Crystal record: Ca2FeTaO6 (I4/m)

This crystal was built from Ca2BiTaO6 (I4/m; itself made from SrRuO3 by substitution) by replacing Bi by Fe.

How was it computed?
VASP relaxed the cell in PBE, with PBE PAW potentials (O, Ca_sv, Fe, Ta_pv), a 520 eV cutoff, Gaussian smearing of 0.1 eV. A copy was also relaxed with the machine-learned potential PET-OMat-S.

Computing times, on virtual CPUs of a shared server
Method | k-points | One run
PBE (VASP) | 7×7×7 | 3 min on 4 CPUs
PET-OMat-S | n/a | under 1 s on 1 CPU
One run is the wall time to compute the 10-atom cell from scratch, at fixed geometry with those k-points, plus any analysis of its bands, orbitals and charges, which differs between methods.

A machine-learned potential finds that this structure, once disturbed, distorts and gains at least 12 meV per atom. Bulk Ca2FeTaO6 was computed with parallel spins. At its relaxed geometry under PBE, one antiparallel start ends about 30 meV per magnetic atom lower, so the moment, gap and stability given are not the ground state's.

Where are the atoms?
The crystal is tetragonal (I4/m). Its primitive cell in extended XYZ format, in Å:
10
Lattice="-2.7589 2.7589 3.9805 2.7589 -2.7589 3.9805 2.7589 2.7589 -3.9805" pbc="T T T"
O 1.761 -1.03 3.981
O 1.03 1.761 3.981
O 1.728 0.998 0
O 0.998 3.789 0
O 0 0 1.985
O 0 0 5.976
Ca 0 2.759 1.99
Ca 2.759 0 1.99
Ta 0 0 0
Fe 0 0 3.981

What does the calculation predict?
Method | Band gap (eV) | Formation energy (eV/atom) | Spin moment per atom (μB) | Volume per atom (Å³)
PBE | 0.22 | −2.580 | 0.50 | 12.12
PET-OMat-S | n/a | n/a | n/a | 11.72

The PBE gap is so narrow that the bands may be crossed or inverted.

What has been measured?
A sample of this composition has been made, with a cell that fits Pnma (Dutta et al., 2011).

What is known of its stability?
At 0 K, PET-OMat-S finds it unstable, with imaginary vibration at the zone centre (down to 124i cm⁻¹).